Cs2MnBr4 (I4/mmm)

Cs2MnBr4 was built from Cs2MnCl4 (I4/mmm) by replacing Cl by Br.

The geometry is from HSE06 (our DFT code, 420 eV cutoff) under symmetry constraints. Single-point runs followed with all-electron LDA+U (FLEUR; U = 4 eV on Mn 3d (fully localised limit, J = 0)). Values from r2SCAN (our DFT code) follow a separate relaxation.

Computing times, on virtual CPUs of a shared AMD EPYC server
Method | k-points | One run
HSE06 (our DFT code) | 7×7×7 | 45 s on 16 CPUs
r2SCAN (our DFT code) | 7×7×7 | 2 min on 1 CPU
LDA+U (FLEUR) | 7×7×7 | not given
r2SCAN+rVV10 (our DFT code) | 7×7×7 | 42 s on 1 CPU
HISS (our DFT code) | 3×3×3 | 40 s on 2 CPUs
PBEsol+DMFT (w2dynamics) | 6×6×6 | not given
One run is the wall time to compute the 7-atom cell from scratch, at fixed geometry with those k-points, plus any analysis of its bands, orbitals and charges, which differs between methods. Semilocal runs correct the energies, forces and stresses of HISS (our DFT code) for a coarse k-mesh, and a single run's time leaves them out. DMFT's k-points and times are for primitive cells, which can have fewer atoms, and one run covers its bands and all the iterations of its loop.

The formation energy's elemental references include the Br2 molecule and antiferromagnetic fcc Mn. Bulk Cs2MnBr4 was computed with parallel spins. At its relaxed geometry under PBEsol, the lower of two antiparallel starts ends about 85 meV per magnetic atom lower, so the moment, gap and stability given are not the ground state's.

The crystal is tetragonal (I4/mmm). Its primitive cell in extended XYZ format, in Å:
7
Lattice="0 -5.474 0 -5.474 0 0 2.737 -2.737 -8.8887" pbc="T T T"
Br 0 -2.737 0
Br -2.737 0 0
Br -2.737 -2.737 -6.214
Br 0 -5.474 -2.675
Mn 0 0 0
Cs -2.737 -2.737 -2.519
Cs 0 -5.474 -6.37

Property | Method and value
Band gap (eV) | HSE06 gives 3.72, r2SCAN gives 2.37, LDA+U gives 2.56
Formation energy (eV/atom) | HSE06 gives −1.741, r2SCAN gives −1.840
Spin moment per atom (μB) | HSE06 gives 0.71, r2SCAN gives 0.71, LDA+U gives 0.71
Volume per atom (Å³) | HSE06 gives 38.05, r2SCAN gives 37.30
Bulk modulus (GPa) | HSE06 gives 15, r2SCAN gives 18

Local-orbital LDA in the program SIESTA disagrees on the band gap, giving 0.31 eV. PBEsol in our DFT code disagrees on the band gap, giving 0.89 eV. Dynamical mean-field theory (PBEsol+DMFT in w2dynamics; U = 6.8 eV and J = 0.76 eV on Mn d; a static U of 3 eV on Br p) describes the paramagnet at 600 K. Such results depend on U and J, and a gap is typically 0.6 eV off. The paramagnet is an insulator, whose states are 33% Mn d just below the gap and 2% just above. It has a gap of about 3.9 eV and unscreened d moments of up to 4.9 μB.

At 0 K, PBEsol in our DFT code finds no imaginary vibration at the zone centre.